Relaxed structures: V3Ge

One point defect at a time was put into V3Ge: Ge-on-V antisite; Ge vacancy. The perfect cell has 32 atoms. Its lattice was held, and the atoms relaxed.

A neutral Ge-on-V antisite in V3Ge (Pm-3n), 32-atom cell, relaxed in LDA (GPAW):
{"group": "I-4m2", "cell": {"a": 9.33, "c": 9.33}, "sites": [["Ge", "2d", 0, 0.5, 0.75], ["Ge", "8i", 0, 0.2401, 0.8812], ["Ge", "8i", 0, 0.2481, 0.3745], ["V", "2a", 0, 0, 0], ["V", "2b", 0, 0, 0.5], ["V", "2c", 0, 0.5, 0.25], ["V", "4e", 0, 0, 0.2514], ["V", "4f", 0, 0.5, 0.0097], ["V", "16j", 0.1247, 0.2502, 0.6242], ["V", "16j", 0.1266, 0.2502, 0.125]]}

A neutral Ge vacancy in V3Ge (Pm-3n), 32-atom cell, relaxed in LDA (GPAW):
{"group": "Im-3", "cell": {"a": 9.33}, "sites": [["Ge", "6b", 0, 0, 0.5], ["Ge", "8c", 0.25, 0.25, 0.25], ["V", "24g", 0, 0.2498, 0.3722], ["V", "24g", 0, 0.2498, 0.1238]]}
